Triclinic K2SeSO5 from first principles

K2SeSO5 was built from Cs2Se2O5 (P1) by replacing 50% of the Se by S in an ordered pattern, then replacing Cs by K.

How was it computed?
Our DFT code relaxed the cell in HSE06, with our DFT code's soft PAW datasets, plane waves to 420 eV, Gaussian smearing of 0.02 eV, and energies, forces and stresses corrected to twice the k-points along each axis by r2SCAN's change. That geometry also served for G0W0@HSE06 (VASP).

Computing times, on virtual CPUs of a shared AMD EPYC server
Method | k-points | One run
HSE06 (our DFT code) | 3×3×2 | 46 s on 1 CPU
r2SCAN (our DFT code) | 5×5×4 | 84 s on 1 CPU
r2SCAN+rVV10 (our DFT code) | 5×5×4 | 42 s on 1 CPU
DD-r2SCANH (VASP) | 3×3×2 | not given
G0W0@HSE06 (VASP) | 2×3×2 | not given
evGW0@r2SCAN (VASP) | 2×3×2 | not given
G0W0+BSE (VASP) | 6×6×4 | not given
One run is the wall time to compute the 9-atom cell from scratch, at fixed geometry with those k-points, plus any analysis of its bands, orbitals and charges, which differs between methods. One run of DD-r2SCANH (VASP) leaves out the run for its permittivity. Semilocal runs correct the energies, forces and stresses of HSE06 (our DFT code) for a coarse k-mesh, and a single run's time leaves them out. The time of a method with +BSE in its name includes its semilocal bands and screening, but not the run whose gap it borrows.

The G0W0@HSE06 gap is rough, as its basis and k-mesh aren't fully converged. The formation energy's elemental references include the S8 molecule. The HSE06 k-mesh is coarse, which can put its gap about 0.05 eV off.

What does the calculation predict?
Property | Method and value
Band gap (eV) | HSE06 gives 5.45, G0W0@HSE06 gives 7.58
Formation energy (eV/atom) | HSE06 gives −1.405
Volume per atom (Å³) | HSE06 gives 19.68

The self-consistent evGW0@r2SCAN in the program VASP gives a band gap of 7.53 eV. Local-orbital LDA in the program CP2K disagrees on the volume per atom, giving 16.95 Å³. r2SCAN+rVV10 in our DFT code disagrees on the volume per atom, giving 17.79 Å³. TASK in the program GPAW has no result, as it didn't converge within the allowed steps. Excitons were added by the Bethe-Salpeter equation (G0W0+BSE, in VASP), on PBEsol bands moved rigidly to the gap of G0W0@HSE06. In tests, such excitons' binding energies lay up to 35% above those of published calculations. The ions are held still. In a polar crystal their screening weakens the real binding, at times severalfold if it is well under 1 eV. The equation's k-mesh and limited bands can put its refractive index 5% off, or 10% near the absorption edge. Too narrow a borrowed gap puts the excitons too low by as much, and an index too high. In G0W0+BSE, the lowest direct exciton's binding energy is 2.52 eV, the lowest bright exciton's energy is 5.08 eV and the mean refractive index at 589 nm is 1.59. The binding energy counts from the smallest direct gap, and that exciton is bright.

What is known of its stability?
At 0 K, HSE06 finds no imaginary vibration at the zone centre.

Where are the atoms?
Triclinic, P1 (No. 1), with a = 5.024 Å, b = 5.354 Å, c = 7.247 Å, α = 68.6°, β = 78.0°, γ = 89.5°
O (0.323, 0.494, 0.920), (0.567, 0.762, 0.086), (0.027, 0.235, 0.599), (0.966, 0.960, 0.405), (0.382, 0.253, 0.310)
S (0.036, 0.234, 0.394)
Se (0.557, 0.473, 0.054)
K (0.091, 0.986, 0.981), (0.452, 0.680, 0.500)